Relaxed structures: PbAl2ZrO6

In PbAl2ZrO6, every Pb atom was replaced by Mg, Ge or Ba. Each began in the structure of PbAl2ZrO6, and the atoms and the lattice relaxed within its symmetry.

BaAl2ZrO6 (P-3m1), unstable to distortion according to a learned potential, relaxed in PBEsol (VASP):
{"group": "P-3m1", "cell": {"a": 3.523, "c": 11.79}, "sites": [["Al", "2d", "1/3", "2/3", 0.2227], ["Ba", "1b", 0, 0, 0.5], ["O", "2c", 0, 0, 0.1917], ["O", "2d", "1/3", "2/3", 0.0641], ["O", "2d", "1/3", "2/3", 0.3667], ["Zr", "1a", 0, 0, 0]]}
